Relaxed structures: Ta2Nb2SiC2

Biaxial strain was applied to Ta2Nb2SiC2 in the (0001) plane. Positive strain is tensile. Indices refer to the conventional cell of the ordered crystal (R3m). The atoms and the rest of the lattice relaxed, so that the only stress is the imposed one.

Ta2Nb2SiC2 (R3m), unstable to distortion according to a learned potential, relaxed in PBEsol (VASP):
{"group": "R3m", "cell": {"a": 3.098, "c": 34.848}, "sites": [["C", "3a", 0, 0, 0.0126], ["C", "3a", 0, 0, 0.4875], ["Nb", "3a", 0, 0, 0.1888], ["Nb", "3a", 0, 0, 0.381], ["Si", "3a", 0, 0, 0.9156], ["Ta", "3a", 0, 0, 0.6436], ["Ta", "3a", 0, 0, 0.7858]]}

Ta2Nb2SiC2 (R3m), -1.2% biaxial strain in the (0001) plane, relaxed in r2SCAN (VASP):
{"group": "R3m", "cell": {"a": 3.078, "c": 35.509}, "sites": [["C", "3a", 0, 0, 0.0127], ["C", "3a", 0, 0, 0.4873], ["Nb", "3a", 0, 0, 0.1889], ["Nb", "3a", 0, 0, 0.3813], ["Si", "3a", 0, 0, 0.9156], ["Ta", "3a", 0, 0, 0.6437], ["Ta", "3a", 0, 0, 0.7855]]}

Ta2Nb2SiC2 (R3m), -1.2% biaxial strain in the (0001) plane, relaxed in PBEsol (VASP):
{"group": "R3m", "cell": {"a": 3.06, "c": 35.275}, "sites": [["C", "3a", 0, 0, 0.5127], ["C", "3a", 0, 0, 0.9873], ["Nb", "3a", 0, 0, 0.6188], ["Nb", "3a", 0, 0, 0.8112], ["Si", "3a", 0, 0, 0.0843], ["Ta", "3a", 0, 0, 0.2145], ["Ta", "3a", 0, 0, 0.3561]]}

Ta2Nb2SiC2 (R3m), +1.2% biaxial strain in the (0001) plane, relaxed in r2SCAN (VASP):
{"group": "R3m", "cell": {"a": 3.153, "c": 34.557}, "sites": [["C", "3a", 0, 0, 0.0123], ["C", "3a", 0, 0, 0.488], ["Nb", "3a", 0, 0, 0.1892], ["Nb", "3a", 0, 0, 0.3807], ["Si", "3a", 0, 0, 0.9156], ["Ta", "3a", 0, 0, 0.6428], ["Ta", "3a", 0, 0, 0.7862]]}

Ta2Nb2SiC2 (R3m), +1.2% biaxial strain in the (0001) plane, relaxed in PBEsol (VASP):
{"group": "R3m", "cell": {"a": 3.135, "c": 34.374}, "sites": [["C", "3a", 0, 0, 0.0124], ["C", "3a", 0, 0, 0.4878], ["Nb", "3a", 0, 0, 0.1891], ["Nb", "3a", 0, 0, 0.3806], ["Si", "3a", 0, 0, 0.9157], ["Ta", "3a", 0, 0, 0.6432], ["Ta", "3a", 0, 0, 0.7862]]}

Ta2Nb2SiC2 (R3m), +2.4% biaxial strain in the (0001) plane, relaxed in r2SCAN (VASP):
{"group": "R3m", "cell": {"a": 3.19, "c": 34.013}, "sites": [["C", "3a", 0, 0, 0.012], ["C", "3a", 0, 0, 0.4886], ["Nb", "3a", 0, 0, 0.1898], ["Nb", "3a", 0, 0, 0.3801], ["Si", "3a", 0, 0, 0.9158], ["Ta", "3a", 0, 0, 0.6421], ["Ta", "3a", 0, 0, 0.7867]]}

Ta2Nb2SiC2 (R3m), +2.4% biaxial strain in the (0001) plane, relaxed in PBEsol (VASP):
{"group": "R3m", "cell": {"a": 3.172, "c": 33.884}, "sites": [["C", "3a", 0, 0, 0.5117], ["C", "3a", 0, 0, 0.9878], ["Nb", "3a", 0, 0, 0.6199], ["Nb", "3a", 0, 0, 0.8105], ["Si", "3a", 0, 0, 0.0842], ["Ta", "3a", 0, 0, 0.2135], ["Ta", "3a", 0, 0, 0.3574]]}

Ta2Nb2SiC2 (R3m), +2.4% biaxial strain in the (0001) plane, other dimensions held, relaxed in r2SCAN (VASP):
{"group": "R3m", "cell": {"a": 3.19, "c": 35.066}, "sites": [["C", "3a", 0, 0, 0.0126], ["C", "3a", 0, 0, 0.4877], ["Nb", "3a", 0, 0, 0.1884], ["Nb", "3a", 0, 0, 0.3806], ["Si", "3a", 0, 0, 0.9157], ["Ta", "3a", 0, 0, 0.6436], ["Ta", "3a", 0, 0, 0.7865]]}

Ta2Nb2SiC2 (R3m), +2.4% biaxial strain in the (0001) plane, other dimensions held, relaxed in PBEsol (VASP):
{"group": "R3m", "cell": {"a": 3.172, "c": 34.848}, "sites": [["C", "3a", 0, 0, 0.5124], ["C", "3a", 0, 0, 0.9874], ["Nb", "3a", 0, 0, 0.6196], ["Nb", "3a", 0, 0, 0.8117], ["Si", "3a", 0, 0, 0.0842], ["Ta", "3a", 0, 0, 0.2136], ["Ta", "3a", 0, 0, 0.3561]]}
